Relaxed structures: Ni5Si

In Ni5Si, the spins of the Ni atoms were started parallel, alternating in sign from one plane of Ni to the next, or absent. The atoms, the lattice and the sizes of the moments relaxed in each state.

Ni5Si (Pmmn), spins ferromagnetic, relaxed in PBEsol:
{"group": "Pmmn", "origin": 2, "cell": {"a": 3.487, "b": 7.294, "c": 4.884}, "sites": [["Ni", "2a", 0.25, 0.25, 0.1267], ["Ni", "4e", 0.25, 0.5833, 0.6263], ["Ni", "4e", 0.25, 0.5858, 0.1284], ["Si", "2a", 0.25, 0.25, 0.6252]]}

Ni5Si (Pmmn), spins alternating (100) planes, relaxed in PBEsol:
{"group": "Pmmn", "origin": 2, "cell": {"a": 3.487, "b": 7.294, "c": 4.884}, "sites": [["Ni", "2a", 0.25, 0.25, 0.1267], ["Ni", "4e", 0.25, 0.5833, 0.6263], ["Ni", "4e", 0.25, 0.5858, 0.1284], ["Si", "2a", 0.25, 0.25, 0.6252]]}

Ni5Si (Pmmn), no spin, relaxed in PBEsol:
{"group": "Pmmn", "origin": 2, "cell": {"a": 3.487, "b": 7.293, "c": 4.884}, "sites": [["Ni", "2a", 0.25, 0.25, 0.1266], ["Ni", "4e", 0.25, 0.5833, 0.6263], ["Ni", "4e", 0.25, 0.5858, 0.1284], ["Si", "2a", 0.25, 0.25, 0.6252]]}
